Relaxed structures: LaLuSc2Se6

One point defect at a time was put into LaLuSc2Se6: La-on-Sc antisite (site 1 of 2); Sc vacancy (site 2 of 2); La-on-Sc antisite (site 2 of 2). The perfect cell has 30 atoms. Its lattice was held, and the atoms relaxed.

LaLuSc2Se6 (P3m1), relaxed in PBEsol (VASP):
{"group": "P3m1", "cell": {"a": 4.4, "c": 14.722}, "sites": [["La", "1c", "2/3", "1/3", 0.3929], ["Lu", "1c", "2/3", "1/3", 0.8875], ["Sc", "1b", "1/3", "2/3", 0.1171], ["Sc", "1b", "1/3", "2/3", 0.6286], ["Se", "1a", 0, 0, 0.5125], ["Se", "1a", 0, 0, 0.9978], ["Se", "1b", "1/3", "2/3", 0.3051], ["Se", "1b", "1/3", "2/3", 0.8175], ["Se", "1c", "2/3", "1/3", 0.1642], ["Se", "1c", "2/3", "1/3", 0.6767]]}

A neutral La-on-Sc antisite (site 1 of 2) in LaLuSc2Se6 (P3m1), 30-atom cell, relaxed in PBEsol (VASP):
{"group": "P31m", "cell": {"a": 7.621, "c": 14.722}, "sites": [["La", "1a", 0, 0, 0.3731], ["La", "3c", 0, 0.6662, 0.6138], ["Lu", "3c", 0, 0.6629, 0.1082], ["Sc", "1a", 0, 0, 0.884], ["Sc", "2b", "1/3", "2/3", 0.3754], ["Sc", "2b", "1/3", "2/3", 0.8848], ["Se", "1a", 0, 0, 0.1726], ["Se", "1a", 0, 0, 0.6977], ["Se", "2b", "1/3", "2/3", 0.1774], ["Se", "2b", "1/3", "2/3", 0.6988], ["Se", "3c", 0, 0.3364, 0.9986], ["Se", "3c", 0, 0.3401, 0.4936], ["Se", "3c", 0, 0.6389, 0.3164], ["Se", "3c", 0, 0.6675, 0.836]]}

A neutral Sc vacancy (site 2 of 2) in LaLuSc2Se6 (P3m1), 30-atom cell, spin-polarized, relaxed in PBEsol (VASP):
{"group": "P31m", "cell": {"a": 7.621, "c": 14.722}, "sites": [["La", "3c", 0, 0.67, 0.6056], ["Lu", "3c", 0, 0.6693, 0.1012], ["Sc", "1a", 0, 0, 0.3709], ["Sc", "2b", "1/3", "2/3", 0.3709], ["Sc", "2b", "1/3", "2/3", 0.8808], ["Se", "1a", 0, 0, 0.1778], ["Se", "1a", 0, 0, 0.6959], ["Se", "2b", "1/3", "2/3", 0.1821], ["Se", "2b", "1/3", "2/3", 0.6958], ["Se", "3c", 0, 0.3362, 0.4879], ["Se", "3c", 0, 0.3605, 0.0036], ["Se", "3c", 0, 0.6684, 0.3264], ["Se", "3c", 0, 0.6787, 0.8463]]}

A neutral La-on-Sc antisite (site 2 of 2) in LaLuSc2Se6 (P3m1), 30-atom cell, relaxed in PBEsol (VASP):
{"group": "P31m", "cell": {"a": 7.621, "c": 14.722}, "sites": [["La", "1a", 0, 0, 0.8904], ["La", "3c", 0, 0.6656, 0.6036], ["Lu", "3c", 0, 0.6629, 0.1191], ["Sc", "1a", 0, 0, 0.3708], ["Sc", "2b", "1/3", "2/3", 0.373], ["Sc", "2b", "1/3", "2/3", 0.8864], ["Se", "1a", 0, 0, 0.1809], ["Se", "1a", 0, 0, 0.689], ["Se", "2b", "1/3", "2/3", 0.1865], ["Se", "2b", "1/3", "2/3", 0.6888], ["Se", "3c", 0, 0.3334, 0.4841], ["Se", "3c", 0, 0.3452, 0.0078], ["Se", "3c", 0, 0.6412, 0.8288], ["Se", "3c", 0, 0.6672, 0.3231]]}
